Relaxed structures: NbWSe4

In NbWSe4, one Se atom in 16 (next to 3 W) was replaced by P, Cl or As. All runs used one cell of 24 atoms, in which the atoms and the lattice relaxed.

P substituting for Se (next to 3 W) in NbWSe4 (P-6m2), 1 in 16, relaxed in r2SCAN+D3(BJ) (VASP):
{"group": "P3m1", "cell": {"a": 6.766, "c": 12.793}, "sites": [["Nb", "1a", 0, 0, 0.0002], ["Nb", "3d", 0.0113, 0.5056, 0.9987], ["P", "1a", 0, 0, 0.6155], ["Se", "1a", 0, 0, 0.3715], ["Se", "1c", "2/3", "1/3", 0.1261], ["Se", "1c", "2/3", "1/3", 0.8708], ["Se", "3d", 0.0005, 0.5002, 0.6297], ["Se", "3d", 0.1649, 0.3298, 0.8659], ["Se", "3d", 0.1661, 0.3321, 0.1318], ["Se", "3d", 0.501, 0.002, 0.3753], ["W", "1c", "2/3", "1/3", 0.503], ["W", "3d", 0.1643, 0.3287, 0.5029]]}

P substituting for Se (next to 3 W) in NbWSe4 (P-6m2), 1 in 16, relaxed in rev-vdW-DF2 (VASP):
{"group": "P3m1", "cell": {"a": 6.753, "c": 12.788}, "sites": [["Nb", "1a", 0, 0, 0.0004], ["Nb", "3d", 0.0028, 0.5014, 0.9988], ["P", "1a", 0, 0, 0.6184], ["Se", "1a", 0, 0, 0.3697], ["Se", "1c", "2/3", "1/3", 0.1311], ["Se", "1c", "2/3", "1/3", 0.8661], ["Se", "3d", 0.0007, 0.5004, 0.6314], ["Se", "3d", 0.1654, 0.3309, 0.8648], ["Se", "3d", 0.1669, 0.3337, 0.133], ["Se", "3d", 0.5009, 0.0017, 0.3731], ["W", "1c", "2/3", "1/3", 0.5027], ["W", "3d", 0.1645, 0.3289, 0.5027]]}

Cl substituting for Se (next to 3 W) in NbWSe4 (P-6m2), 1 in 16, relaxed in r2SCAN+D3(BJ) (VASP):
{"group": "P3m1", "cell": {"a": 6.732, "c": 12.731}, "sites": [["Cl", "1a", 0, 0, 0.6232], ["Nb", "1a", 0, 0, 0.9996], ["Nb", "3d", 0.0004, 0.5002, 0.9997], ["Se", "1a", 0, 0, 0.3727], ["Se", "1c", "2/3", "1/3", 0.1324], ["Se", "1c", "2/3", "1/3", 0.8672], ["Se", "3d", 0.0031, 0.5016, 0.3711], ["Se", "3d", 0.1666, 0.3332, 0.8668], ["Se", "3d", 0.1666, 0.3333, 0.1323], ["Se", "3d", 0.5005, 0.001, 0.6306], ["W", "1c", "2/3", "1/3", 0.5003], ["W", "3d", 0.1678, 0.3356, 0.5011]]}

Cl substituting for Se (next to 3 W) in NbWSe4 (P-6m2), 1 in 16, relaxed in rev-vdW-DF2 (VASP):
{"group": "P3m1", "cell": {"a": 6.724, "c": 12.743}, "sites": [["Cl", "1a", 0, 0, 0.6239], ["Nb", "1a", 0, 0, 0.9998], ["Nb", "3d", 0.0002, 0.5001, 0.9998], ["Se", "1a", 0, 0, 0.3701], ["Se", "1c", "2/3", "1/3", 0.1341], ["Se", "1c", "2/3", "1/3", 0.8657], ["Se", "3d", 0.0031, 0.5016, 0.3693], ["Se", "3d", 0.1666, 0.3332, 0.8654], ["Se", "3d", 0.1667, 0.3333, 0.134], ["Se", "3d", 0.5005, 0.001, 0.6325], ["W", "1c", "2/3", "1/3", 0.5003], ["W", "3d", 0.1672, 0.3344, 0.5011]]}

As substituting for Se (next to 3 W) in NbWSe4 (P-6m2), 1 in 16, relaxed in r2SCAN+D3(BJ) (VASP):
{"group": "P3m1", "cell": {"a": 6.775, "c": 12.789}, "sites": [["As", "1a", 0, 0, 0.6274], ["Nb", "1a", 0, 0, 0.0002], ["Nb", "3d", 0.0125, 0.5063, 0.9988], ["Se", "1a", 0, 0, 0.3736], ["Se", "1c", "2/3", "1/3", 0.1257], ["Se", "1c", "2/3", "1/3", 0.8714], ["Se", "3d", 0.0002, 0.5001, 0.6282], ["Se", "3d", 0.1647, 0.3294, 0.866], ["Se", "3d", 0.1659, 0.3318, 0.132], ["Se", "3d", 0.501, 0.002, 0.3736], ["W", "1c", "2/3", "1/3", 0.5015], ["W", "3d", 0.1664, 0.3328, 0.5014]]}

As substituting for Se (next to 3 W) in NbWSe4 (P-6m2), 1 in 16, relaxed in rev-vdW-DF2 (VASP):
{"group": "P3m1", "cell": {"a": 6.76, "c": 12.787}, "sites": [["As", "1a", 0, 0, 0.631], ["Nb", "1a", 0, 0, 0.0004], ["Nb", "3d", 0.002, 0.501, 0.9989], ["Se", "1a", 0, 0, 0.3713], ["Se", "1c", "2/3", "1/3", 0.1315], ["Se", "1c", "2/3", "1/3", 0.8661], ["Se", "3d", 0.0006, 0.5003, 0.6299], ["Se", "3d", 0.1655, 0.3309, 0.8652], ["Se", "3d", 0.1669, 0.3338, 0.133], ["Se", "3d", 0.5008, 0.0015, 0.3714], ["W", "1c", "2/3", "1/3", 0.5011], ["W", "3d", 0.1661, 0.3322, 0.5011]]}
